Relaxed structures: MgCu2SiSSe3

Biaxial strain was applied to MgCu2SiSSe3 in the (001) plane. Positive strain is tensile. Indices refer to the conventional cell of the ordered crystal (Cm). On the tetragonal axes of the simpler crystal in which S and Se aren't told apart, (001) is of the type {001}. The atoms and the rest of the lattice relaxed, so that the only stress is the imposed one.

MgCu2SiSSe3 (Cm), relaxed in HSE06:
{"group": "Cm", "cell": {"a": 7.94, "b": 7.968, "c": 6.671, "beta": 125.99}, "sites": [["Cu", "4b", 0.0003, 0.2365, 0.0009], ["Mg", "2a", 0.0181, 0.5, 0.5247], ["S", "2a", 0.4029, 0.5, 0.7571], ["Se", "2a", 0.3576, 0, 0.7711], ["Se", "4b", 0.3784, 0.2714, 0.2618], ["Si", "2a", 0.0013, 0, 0.5172]]}

MgCu2SiSSe3 (Cm), relaxed in PBEsol:
{"group": "Cm", "cell": {"a": 7.909, "b": 7.907, "c": 6.573, "beta": 126.43}, "sites": [["Cu", "4b", 0.0001, 0.2361, 0.9998], ["Mg", "2a", 0.0198, 0.5, 0.5283], ["S", "2a", 0.4064, 0.5, 0.7661], ["Se", "2a", 0.3623, 0, 0.7793], ["Se", "4b", 0.374, 0.2694, 0.2527], ["Si", "2a", 0.0005, 0, 0.5166]]}

MgCu2SiSSe3 (Cm), -1.6% biaxial strain in the (001) plane, relaxed in HSE06:
{"group": "Cm", "cell": {"a": 7.814, "b": 7.843, "c": 6.725, "beta": 125.0}, "sites": [["Cu", "4b", 0.0005, 0.2359, 0.0011], ["Mg", "2a", 0.0175, 0.5, 0.5244], ["S", "2a", 0.4015, 0.5, 0.756], ["Se", "2a", 0.358, 0, 0.7705], ["Se", "4b", 0.379, 0.2706, 0.2628], ["Si", "2a", 0.0012, 0, 0.517]]}

MgCu2SiSSe3 (Cm), -1.6% biaxial strain in the (001) plane, relaxed in PBEsol:
{"group": "Cm", "cell": {"a": 7.782, "b": 7.781, "c": 6.63, "beta": 125.39}, "sites": [["Cu", "4b", 0.0001, 0.2357, 0.0002], ["Mg", "2a", 0.0195, 0.5, 0.5279], ["S", "2a", 0.4053, 0.5, 0.765], ["Se", "2a", 0.3625, 0, 0.7783], ["Se", "4b", 0.3745, 0.2685, 0.2539], ["Si", "2a", 0.0005, 0, 0.5163]]}

MgCu2SiSSe3 (Cm), -1.6% biaxial strain in the (001) plane, relaxed in r2SCAN:
{"group": "Cm", "cell": {"a": 7.796, "b": 7.81, "c": 6.683, "beta": 125.18}, "sites": [["Cu", "4b", 0.5, 0.2646, 0.0004], ["Mg", "2a", 0.0184, 0.5, 0.5258], ["S", "2a", 0.4033, 0.5, 0.7606], ["Se", "2a", 0.3608, 0, 0.774], ["Se", "4b", 0.3768, 0.2693, 0.2586], ["Si", "2a", 0.0011, 0, 0.517]]}

MgCu2SiSSe3 (Cm), -0.8% biaxial strain in the (001) plane, relaxed in HSE06:
{"group": "Cm", "cell": {"a": 7.877, "b": 7.907, "c": 6.697, "beta": 125.5}, "sites": [["Cu", "4b", 0, 0.2364, 0.001], ["Mg", "2a", 0.0182, 0.5, 0.5245], ["S", "2a", 0.4027, 0.5, 0.7569], ["Se", "2a", 0.3579, 0, 0.7705], ["Se", "4b", 0.3784, 0.271, 0.2623], ["Si", "2a", 0.0014, 0, 0.5171]]}

MgCu2SiSSe3 (Cm), -0.8% biaxial strain in the (001) plane, relaxed in PBEsol:
{"group": "Cm", "cell": {"a": 7.845, "b": 7.844, "c": 6.601, "beta": 125.91}, "sites": [["Cu", "4b", 0.5, 0.2641, 0], ["Mg", "2a", 0.0198, 0.5, 0.5281], ["S", "2a", 0.406, 0.5, 0.7657], ["Se", "2a", 0.3624, 0, 0.7787], ["Se", "4b", 0.3742, 0.269, 0.2533], ["Si", "2a", 0.0006, 0, 0.5165]]}

MgCu2SiSSe3 (Cm), -0.8% biaxial strain in the (001) plane, relaxed in r2SCAN:
{"group": "Cm", "cell": {"a": 7.859, "b": 7.874, "c": 6.656, "beta": 125.68}, "sites": [["Cu", "4b", 0.5, 0.2643, 0.0002], ["Mg", "2a", 0.0186, 0.5, 0.5261], ["S", "2a", 0.4039, 0.5, 0.7612], ["Se", "2a", 0.3605, 0, 0.7744], ["Se", "4b", 0.3766, 0.2697, 0.2582], ["Si", "2a", 0.001, 0, 0.5171]]}

MgCu2SiSSe3 (Cm), +0.8% biaxial strain in the (001) plane, relaxed in HSE06:
{"group": "Cm", "cell": {"a": 8.005, "b": 8.034, "c": 6.644, "beta": 126.5}, "sites": [["Cu", "4b", 0.0004, 0.2367, 0.0008], ["Mg", "2a", 0.018, 0.5, 0.5248], ["S", "2a", 0.4034, 0.5, 0.7576], ["Se", "2a", 0.3574, 0, 0.7718], ["Se", "4b", 0.3782, 0.2719, 0.2613], ["Si", "2a", 0.0012, 0, 0.5174]]}

MgCu2SiSSe3 (Cm), +0.8% biaxial strain in the (001) plane, relaxed in PBEsol:
{"group": "Cm", "cell": {"a": 7.972, "b": 7.971, "c": 6.545, "beta": 126.95}, "sites": [["Cu", "4b", 0.0001, 0.2362, 0.9996], ["Mg", "2a", 0.0199, 0.5, 0.5286], ["S", "2a", 0.4069, 0.5, 0.7666], ["Se", "2a", 0.3622, 0, 0.78], ["Se", "4b", 0.3738, 0.2698, 0.2521], ["Si", "2a", 0.0005, 0, 0.5168]]}

MgCu2SiSSe3 (Cm), +0.8% biaxial strain in the (001) plane, relaxed in r2SCAN:
{"group": "Cm", "cell": {"a": 7.986, "b": 8.001, "c": 6.603, "beta": 126.69}, "sites": [["Cu", "4b", 0, 0.236, 0.9999], ["Mg", "2a", 0.0187, 0.5, 0.5264], ["S", "2a", 0.4049, 0.5, 0.7621], ["Se", "2a", 0.3601, 0, 0.7754], ["Se", "4b", 0.3762, 0.2706, 0.2572], ["Si", "2a", 0.001, 0, 0.5174]]}

MgCu2SiSSe3 (Cm), +1.6% biaxial strain in the (001) plane, relaxed in HSE06:
{"group": "Cm", "cell": {"a": 8.068, "b": 8.098, "c": 6.618, "beta": 127.01}, "sites": [["Cu", "4b", 0.0005, 0.2369, 0.0007], ["Mg", "2a", 0.018, 0.5, 0.5249], ["S", "2a", 0.4039, 0.5, 0.758], ["Se", "2a", 0.3572, 0, 0.7724], ["Se", "4b", 0.378, 0.2724, 0.2607], ["Si", "2a", 0.0012, 0, 0.5175]]}

MgCu2SiSSe3 (Cm), +1.6% biaxial strain in the (001) plane, relaxed in PBEsol:
{"group": "Cm", "cell": {"a": 8.035, "b": 8.034, "c": 6.518, "beta": 127.48}, "sites": [["Cu", "4b", 0.0001, 0.2363, 0.9995], ["Mg", "2a", 0.02, 0.5, 0.5288], ["S", "2a", 0.4073, 0.5, 0.7671], ["Se", "2a", 0.3621, 0, 0.7807], ["Se", "4b", 0.3735, 0.2703, 0.2515], ["Si", "2a", 0.0005, 0, 0.5169]]}

MgCu2SiSSe3 (Cm), +1.6% biaxial strain in the (001) plane, relaxed in r2SCAN:
{"group": "Cm", "cell": {"a": 8.05, "b": 8.064, "c": 6.577, "beta": 127.2}, "sites": [["Cu", "4b", 0.0001, 0.2361, 0.9998], ["Mg", "2a", 0.0187, 0.5, 0.5265], ["S", "2a", 0.4054, 0.5, 0.7625], ["Se", "2a", 0.36, 0, 0.776], ["Se", "4b", 0.376, 0.2711, 0.2566], ["Si", "2a", 0.001, 0, 0.5176]]}

MgCu2SiSSe3 (Cm), +1.6% biaxial strain in the (001) plane, other dimensions held, relaxed in HSE06:
{"group": "Cm", "cell": {"a": 8.068, "b": 8.098, "c": 6.708, "beta": 126.43}, "sites": [["Cu", "4b", 0.0004, 0.2367, 0.0009], ["Mg", "2a", 0.0176, 0.5, 0.5239], ["S", "2a", 0.4036, 0.5, 0.7567], ["Se", "2a", 0.3562, 0, 0.7707], ["Se", "4b", 0.3788, 0.2728, 0.2624], ["Si", "2a", 0.0014, 0, 0.5177]]}

MgCu2SiSSe3 (Cm), +1.6% biaxial strain in the (001) plane, other dimensions held, relaxed in PBEsol:
{"group": "Cm", "cell": {"a": 8.035, "b": 8.034, "c": 6.61, "beta": 126.87}, "sites": [["Cu", "4b", 0.0001, 0.236, 0.9997], ["Mg", "2a", 0.0195, 0.5, 0.5274], ["S", "2a", 0.4074, 0.5, 0.7665], ["Se", "2a", 0.3615, 0, 0.7796], ["Se", "4b", 0.374, 0.2708, 0.2526], ["Si", "2a", 0.0008, 0, 0.5173]]}

MgCu2SiSSe3 (Cm), +1.6% biaxial strain in the (001) plane, other dimensions held, relaxed in r2SCAN:
{"group": "Cm", "cell": {"a": 8.05, "b": 8.064, "c": 6.667, "beta": 126.61}, "sites": [["Cu", "4b", 0.0001, 0.2358, 0], ["Mg", "2a", 0.0182, 0.5, 0.5254], ["S", "2a", 0.4052, 0.5, 0.7615], ["Se", "2a", 0.3592, 0, 0.7748], ["Se", "4b", 0.3766, 0.2715, 0.2579], ["Si", "2a", 0.0012, 0, 0.5178]]}
